Computed properties of HfZr2Se6 (Immm)

HfZr2Se6 was modelled from HfZr2O6 (Immm; itself made from ZrO2 by substitution) by replacing O by Se.

VASP relaxed the cell in PBEsol, with PBE PAW potentials (Se, Zr_sv, Hf_pv), a 520 eV cutoff, Gaussian smearing of 0.1 eV. A copy was also relaxed with the machine-learned potential MACE-MPA-0.

Computing times, on virtual CPUs of a shared server
Method | k-points | One run
PBEsol (VASP) | 8×8×8 | 3 min on 8 CPUs
MACE-MPA-0 | n/a | under 1 s on 1 CPU
One run is the wall time to compute the 9-atom cell from scratch, at fixed geometry with those k-points, plus any analysis of its bands, orbitals and charges, which differs between methods.

A machine-learned potential finds that this structure, once disturbed, distorts and gains at least 272 meV per atom. The density of states is a broadened average over interpolated bands, and can be 20% or more from the value at the Fermi level itself. The orbitals' densities at the program's own Fermi level add up to more than the PBEsol density of states. Two such values in three are over 10% too low, and some by half.

Method | Formation energy (eV/atom) | Volume per atom (Å³) | Density of states at E_F (states/eV per atom)
PBEsol | −1.027 | 22.52 | 0.39
MACE-MPA-0 | −1.041 | 23.25 | n/a

It has no band gap in PBEsol, and the states at the Fermi level are mainly Zr d and Se p.

At 0 K, MACE-MPA-0 finds it unstable against strain.

The crystal is orthorhombic, Immm (No. 71), with a = 4.915 Å, b = 6.613 Å, c = 12.475 Å. Its sites are Se 8l (0, 0.271, 0.3350), 4g (0, 0.275, 0); Zr 4i (0, 0, 0.1659); Hf 2c (0, 0, 1/2).